Orthorhombic Zr5Ru from first principles

This crystal was built from Nb5Ru (Cmmm) by replacing Nb by Zr.

The DFT code relaxed the cell in r2SCAN, with the DFT code's soft PAW datasets, plane waves to 500 eV, Gaussian smearing of 0.1 eV. A copy was also relaxed with the hybrid HSE06, PBEsol and the machine-learned potential PET-OMat-S.

Computing times, on virtual CPUs of a shared AMD EPYC server
Method | k-points | One run
r2SCAN | 9×9×13 | 2 min on 1 CPU
PBEsol | 9×9×13 | 66 s on 1 CPU
r2SCAN+SOC | 9×9×13 | 2.4 min on 2 CPUs
HSE06 | 7×7×11 | 2.5 min on 8 CPUs
HISS | 7×7×11 | 56 s on 8 CPUs
PET-OMat-S | n/a | under 1 s on 1 CPU
One run is the wall time to compute the 6-atom cell from scratch, at fixed geometry with those k-points, plus any analysis of its bands, orbitals and charges, which differs between methods.

HSE06 tends to make a metal's bands too wide and its moments too large, so a GGA is often nearer to measurement. The density of states is a broadened average over interpolated bands, and can be 20% or more from the value at the Fermi level itself.

Formation energy (eV/atom): r2SCAN gives −0.211, HSE06 gives −0.243, PBEsol gives −0.190, PET-OMat-S gives −0.190
Volume per atom (Å³): r2SCAN gives 21.30, HSE06 gives 21.27, PBEsol gives 20.41, PET-OMat-S gives 21.27
Bulk modulus (GPa): PBEsol gives 112, PET-OMat-S gives 98
Density of states at E_F (states/eV per atom): r2SCAN gives 0.98, HSE06 gives 0.70, PBEsol gives 1.12
Shear modulus (GPa): PBEsol gives 45, PET-OMat-S gives 40
Debye temperature from elasticity (K): PBEsol gives 297, PET-OMat-S gives 284

It has no band gap in r2SCAN, and the states at the Fermi level are mainly Zr d. It has none in HSE06 or HISS either.

At 0 K, r2SCAN finds no imaginary vibration at the zone centre.

data_Zr5Ru
_symmetry_space_group_name_H-M 'Cmmm'
_symmetry_Int_Tables_number 65
_cell_length_a 5.002
_cell_length_b 15.298
_cell_length_c 3.34
_cell_angle_alpha 90
_cell_angle_beta 90
_cell_angle_gamma 90
loop_
_atom_site_label
_atom_site_fract_x
_atom_site_fract_y
_atom_site_fract_z
Zr1 0 0 0
Zr2 0 0.3611 0
Zr3 0 0.1803 0.5
Ru1 0 0.5 0.5